Relaxed structures: Lu2IrAgBi2

One point defect at a time was put into Lu2IrAgBi2: Lu-on-Ag antisite; Ir vacancy. The perfect cell has 24 atoms. Its lattice was held, and the atoms relaxed.

A neutral Lu-on-Ag antisite in Lu2IrAgBi2 (R3m), 24-atom cell, relaxed in PBEsol (VASP):
{"group": "R3m", "cell": {"a": 9.365, "c": 22.873}, "sites": [["Ag", "9b", 0.169, 0.338, 0.9582], ["Bi", "3a", 0, 0, 0.0053], ["Bi", "3a", 0, 0, 0.4993], ["Bi", "9b", 0.1676, 0.3351, 0.3356], ["Bi", "9b", 0.1706, 0.3411, 0.8277], ["Ir", "3a", 0, 0, 0.1275], ["Ir", "9b", 0.1673, 0.3345, 0.4607], ["Lu", "3a", 0, 0, 0.2459], ["Lu", "3a", 0, 0, 0.6246], ["Lu", "3a", 0, 0, 0.7649], ["Lu", "9b", 0.1698, 0.3395, 0.0872], ["Lu", "9b", 0.1854, 0.3708, 0.5747]]}

A neutral Ir vacancy in Lu2IrAgBi2 (R3m), 24-atom cell, relaxed in PBEsol (VASP):
{"group": "R3m", "cell": {"a": 9.365, "c": 22.873}, "sites": [["Ag", "3a", 0, 0, 0.6242], ["Ag", "9b", 0.1685, 0.337, 0.9578], ["Bi", "3a", 0, 0, 0.0048], ["Bi", "3a", 0, 0, 0.4971], ["Bi", "9b", 0.1669, 0.3338, 0.3359], ["Bi", "9b", 0.1693, 0.3386, 0.8299], ["Ir", "9b", 0.0052, 0.5026, 0.1267], ["Lu", "3a", 0, 0, 0.2377], ["Lu", "3a", 0, 0, 0.7565], ["Lu", "9b", 0.0005, 0.5002, 0.7555], ["Lu", "9b", 0.1678, 0.3357, 0.578]]}
